Relaxed structures: EuPb3Te4

The amount of Sb in EuPb3Te4 was varied, by putting it in place of one Te atom (next to 6 Pb) in cells of 32, 16 and 8 atoms. In each cell the atoms and the lattice relaxed.

EuPb3Te4 (Pm-3m), spin-polarized, relaxed in r2SCAN (VASP):
{"group": "Pm-3m", "cell": {"a": 6.551}, "sites": [["Eu", "1b", 0.5, 0.5, 0.5], ["Pb", "3d", 0, 0, 0.5], ["Te", "1a", 0, 0, 0], ["Te", "3c", 0, 0.5, 0.5]]}

Sb substituting for Te (next to 6 Pb) in EuPb3Te4 (Pm-3m), 6.25% Sb, spin-polarized, relaxed in PBE (VASP):
{"group": "Im-3m", "cell": {"a": 13.13}, "sites": [["Eu", "8c", 0.25, 0.25, 0.25], ["Pb", "12d", 0, 0.25, 0.5], ["Pb", "12e", 0, 0, 0.2428], ["Sb", "2a", 0, 0, 0], ["Te", "6b", 0, 0, 0.5], ["Te", "24h", 0, 0.2503, 0.2503]]}

Sb substituting for Te (next to 6 Pb) in EuPb3Te4 (Pm-3m), 12.5% Sb, spin-polarized, relaxed in PBE (VASP):
{"group": "Fm-3m", "cell": {"a": 13.105}, "sites": [["Eu", "8c", 0.25, 0.25, 0.25], ["Pb", "24e", 0, 0, 0.2457], ["Sb", "4a", 0, 0, 0], ["Te", "4b", 0, 0, 0.5], ["Te", "24d", 0, 0.25, 0.25]]}

Sb substituting for Te (next to 6 Pb) in EuPb3Te4 (Pm-3m), 25% Sb, spin-polarized, relaxed in PBE (VASP):
{"group": "Pm-3m", "cell": {"a": 6.537}, "sites": [["Eu", "1b", 0.5, 0.5, 0.5], ["Pb", "3d", 0, 0, 0.5], ["Sb", "1a", 0, 0, 0], ["Te", "3c", 0, 0.5, 0.5]]}
